Relaxed structures: HfAl2

Biaxial strain was applied to HfAl2 in the (0001) plane. Positive strain is tensile. The atoms and the rest of the lattice relaxed, so that the only stress is the imposed one.

HfAl2 (P63/mmc), -1.6% biaxial strain in the (0001) plane, relaxed in PBEsol (VASP):
{"group": "P6_3/mmc", "cell": {"a": 5.126, "c": 8.714}, "sites": [["Al", "2a", 0, 0, 0], ["Al", "6h", 0.1701, 0.3402, 0.75], ["Hf", "4f", "1/3", "2/3", 0.0645]]}

HfAl2 (P63/mmc), -0.8% biaxial strain in the (0001) plane, relaxed in PBEsol (VASP):
{"group": "P6_3/mmc", "cell": {"a": 5.167, "c": 8.678}, "sites": [["Al", "2a", 0, 0, 0], ["Al", "6h", 0.1704, 0.3408, 0.75], ["Hf", "4f", "1/3", "2/3", 0.0645]]}

HfAl2 (P63/mmc), +0.8% biaxial strain in the (0001) plane, relaxed in PBEsol (VASP):
{"group": "P6_3/mmc", "cell": {"a": 5.251, "c": 8.605}, "sites": [["Al", "2a", 0, 0, 0], ["Al", "6h", 0.171, 0.3421, 0.75], ["Hf", "4f", "1/3", "2/3", 0.0648]]}

HfAl2 (P63/mmc), +1.6% biaxial strain in the (0001) plane, relaxed in PBEsol (VASP):
{"group": "P6_3/mmc", "cell": {"a": 5.292, "c": 8.568}, "sites": [["Al", "2a", 0, 0, 0], ["Al", "6h", 0.1714, 0.3428, 0.75], ["Hf", "4f", "1/3", "2/3", 0.0649]]}

HfAl2 (P63/mmc), +1.6% biaxial strain in the (0001) plane, other dimensions held, relaxed in PBEsol (VASP):
{"group": "P6_3/mmc", "cell": {"a": 5.292, "c": 8.641}, "sites": [["Al", "2a", 0, 0, 0], ["Al", "6h", 0.1712, 0.3423, 0.75], ["Hf", "4f", "1/3", "2/3", 0.0649]]}
